Trigonal Sb2B3N3P2 from first principles

This crystal was derived from In2B3N3P2 (R3m; itself made from BN by substitution) by replacing In by Sb.

How was it computed?
r2SCAN+rVV10: meta-GGA DFT (VASP), gave the structure

Computing times, on virtual CPUs of a shared Intel Xeon server
Method | k-points | One run
r2SCAN+rVV10 (VASP) | 12×12×12 | 3.9 min on 6 CPUs
MS0 (VASP) | 12×12×12 | 6.9 min on 2 CPUs
One run is the wall time to compute the 10-atom cell from scratch, at fixed geometry with those k-points, plus any analysis of its bands, orbitals and charges, which differs between methods.

A machine-learned potential finds that this structure, once disturbed, distorts and gains at least 105 meV per atom. The formation energy's elemental references include orthorhombic P. The density of states is a broadened average over interpolated bands, and can be 20% or more from the value at the Fermi level itself.

What does the calculation predict?
Property | r2SCAN+rVV10
Formation energy (eV/atom) | 0.147
Volume per atom (Å³) | 12.03
Density of states at E_F (states/eV per atom) | 0.20

It has no band gap in r2SCAN+rVV10.

What is known of its stability?
In r2SCAN+rVV10 it is unstable against its elements.

Where are the atoms?
data_Sb2B3N3P2
_symmetry_space_group_name_H-M 'R3m'
_symmetry_Int_Tables_number 160
_cell_length_a 2.878
_cell_length_b 2.878
_cell_length_c 50.309
_cell_angle_alpha 90
_cell_angle_beta 90
_cell_angle_gamma 120
loop_
_atom_site_label
_atom_site_fract_x
_atom_site_fract_y
_atom_site_fract_z
B1 0 0 0.9989
B2 0 0 0.3894
B3 0 0 0.2103
N1 0 0 0.7312
N2 0 0 0.5482
N3 0 0 0.9698
P1 0 0 0.3497
P2 0 0 0.1655
Sb1 0 0 0.7782
Sb2 0 0 0.6087